Relaxed structures: LaLi3Al2

A uniaxial stress strained LaLi3Al2 along [11-20]. Positive strain is tensile. The atoms and the rest of the lattice relaxed, so that the only stress is the imposed one.

LaLi3Al2 (P6/mmm), unstable to distortion according to a learned potential, relaxed in SOGGA (VASP):
{"group": "P6/mmm", "cell": {"a": 5.467, "c": 4.703}, "sites": [["Al", "2c", "1/3", "2/3", 0], ["La", "1a", 0, 0, 0], ["Li", "3g", 0, 0.5, 0.5]]}

LaLi3Al2 (P6/mmm), -0.5% uniaxial strain along [11-20], relaxed in r2SCAN (our DFT code):
{"group": "Cmmm", "cell": {"a": 5.531, "b": 10.188, "c": 4.721}, "sites": [["Al", "4i", 0, 0.3182, 0], ["La", "2a", 0, 0, 0], ["Li", "2c", 0, 0.5, 0.5], ["Li", "4f", 0.25, 0.25, 0.5]]}

LaLi3Al2 (P6/mmm), -0.5% uniaxial strain along [11-20], relaxed in PBEsol (our DFT code):
{"group": "Cmmm", "cell": {"a": 5.462, "b": 9.648, "c": 4.701}, "sites": [["Al", "4i", 0, 0.3292, 0], ["La", "2a", 0, 0, 0], ["Li", "2c", 0, 0.5, 0.5], ["Li", "4f", 0.25, 0.25, 0.5]]}

LaLi3Al2 (P6/mmm), -0.5% uniaxial strain along [11-20], relaxed in SOGGA (VASP):
{"group": "Cmmm", "cell": {"a": 5.44, "b": 9.59, "c": 4.696}, "sites": [["Al", "4i", 0, 0.3298, 0], ["La", "2a", 0, 0, 0], ["Li", "2c", 0, 0.5, 0.5], ["Li", "4f", 0.25, 0.25, 0.5]]}

LaLi3Al2 (P6/mmm), -0.5% uniaxial strain along [11-20], relaxed in HSE06 (our DFT code):
{"group": "Cmmm", "cell": {"a": 5.508, "b": 9.853, "c": 4.75}, "sites": [["Al", "4i", 0, 0.3261, 0], ["La", "2a", 0, 0, 0], ["Li", "2c", 0, 0.5, 0.5], ["Li", "4f", 0.25, 0.25, 0.5]]}

LaLi3Al2 (P6/mmm), +0.5% uniaxial strain along [11-20], relaxed in r2SCAN (our DFT code) (doubtful):
{"group": "Cmmm", "cell": {"a": 5.586, "b": 9.312, "c": 4.812}, "sites": [["Al", "4i", 0, 0.3439, 0], ["La", "2a", 0, 0, 0], ["Li", "2c", 0, 0.5, 0.5], ["Li", "4f", 0.25, 0.25, 0.5]]}

LaLi3Al2 (P6/mmm), +0.5% uniaxial strain along [11-20], relaxed in PBEsol (our DFT code):
{"group": "Cmmm", "cell": {"a": 5.517, "b": 9.374, "c": 4.72}, "sites": [["Al", "4i", 0, 0.3374, 0], ["La", "2a", 0, 0, 0], ["Li", "2c", 0, 0.5, 0.5], ["Li", "4f", 0.25, 0.25, 0.5]]}

LaLi3Al2 (P6/mmm), +0.5% uniaxial strain along [11-20], relaxed in SOGGA (VASP):
{"group": "Cmmm", "cell": {"a": 5.495, "b": 9.351, "c": 4.712}, "sites": [["Al", "4i", 0, 0.3369, 0], ["La", "2a", 0, 0, 0], ["Li", "2c", 0, 0.5, 0.5], ["Li", "4f", 0.25, 0.25, 0.5]]}

LaLi3Al2 (P6/mmm), +0.5% uniaxial strain along [11-20], relaxed in HSE06 (our DFT code):
{"group": "Cmmm", "cell": {"a": 5.563, "b": 9.391, "c": 4.785}, "sites": [["Al", "4i", 0, 0.3394, 0], ["La", "2a", 0, 0, 0], ["Li", "2c", 0, 0.5, 0.5], ["Li", "4f", 0.25, 0.25, 0.5]]}

LaLi3Al2 (P6/mmm), +1% uniaxial strain along [11-20], relaxed in r2SCAN (our DFT code):
{"group": "Cmmm", "cell": {"a": 5.614, "b": 9.271, "c": 4.812}, "sites": [["Al", "4i", 0, 0.3452, 0], ["La", "2a", 0, 0, 0], ["Li", "2c", 0, 0.5, 0.5], ["Li", "4f", 0.25, 0.25, 0.5]]}

LaLi3Al2 (P6/mmm), +1% uniaxial strain along [11-20], relaxed in PBEsol (our DFT code):
{"group": "Cmmm", "cell": {"a": 5.544, "b": 9.286, "c": 4.726}, "sites": [["Al", "4i", 0, 0.3402, 0], ["La", "2a", 0, 0, 0], ["Li", "2c", 0, 0.5, 0.5], ["Li", "4f", 0.25, 0.25, 0.5]]}

LaLi3Al2 (P6/mmm), +1% uniaxial strain along [11-20], relaxed in SOGGA (VASP):
{"group": "Cmmm", "cell": {"a": 5.522, "b": 9.27, "c": 4.717}, "sites": [["Al", "4i", 0, 0.3395, 0], ["La", "2a", 0, 0, 0], ["Li", "2c", 0, 0.5, 0.5], ["Li", "4f", 0.25, 0.25, 0.5]]}

LaLi3Al2 (P6/mmm), +1% uniaxial strain along [11-20], relaxed in HSE06 (our DFT code):
{"group": "Cmmm", "cell": {"a": 5.591, "b": 9.32, "c": 4.789}, "sites": [["Al", "4i", 0, 0.3418, 0], ["La", "2a", 0, 0, 0], ["Li", "2c", 0, 0.5, 0.5], ["Li", "4f", 0.25, 0.25, 0.5]]}

LaLi3Al2 (P6/mmm), +1% uniaxial strain along [11-20], other dimensions held, relaxed in r2SCAN (our DFT code):
{"group": "Cmmm", "cell": {"a": 5.614, "b": 9.628, "c": 4.777}, "sites": [["Al", "4i", 0, 0.3366, 0], ["La", "2a", 0, 0, 0], ["Li", "2c", 0, 0.5, 0.5], ["Li", "4f", 0.25, 0.25, 0.5]]}

LaLi3Al2 (P6/mmm), +1% uniaxial strain along [11-20], other dimensions held, relaxed in PBEsol (our DFT code):
{"group": "Cmmm", "cell": {"a": 5.544, "b": 9.508, "c": 4.709}, "sites": [["Al", "4i", 0, 0.3356, 0], ["La", "2a", 0, 0, 0], ["Li", "2c", 0, 0.5, 0.5], ["Li", "4f", 0.25, 0.25, 0.5]]}

LaLi3Al2 (P6/mmm), +1% uniaxial strain along [11-20], other dimensions held, relaxed in SOGGA (VASP):
{"group": "Cmmm", "cell": {"a": 5.522, "b": 9.47, "c": 4.703}, "sites": [["Al", "4i", 0, 0.3355, 0], ["La", "2a", 0, 0, 0], ["Li", "2c", 0, 0.5, 0.5], ["Li", "4f", 0.25, 0.25, 0.5]]}

LaLi3Al2 (P6/mmm), +1% uniaxial strain along [11-20], other dimensions held, relaxed in HSE06 (our DFT code):
{"group": "Cmmm", "cell": {"a": 5.591, "b": 9.588, "c": 4.769}, "sites": [["Al", "4i", 0, 0.3361, 0], ["La", "2a", 0, 0, 0], ["Li", "2c", 0, 0.5, 0.5], ["Li", "4f", 0.25, 0.25, 0.5]]}
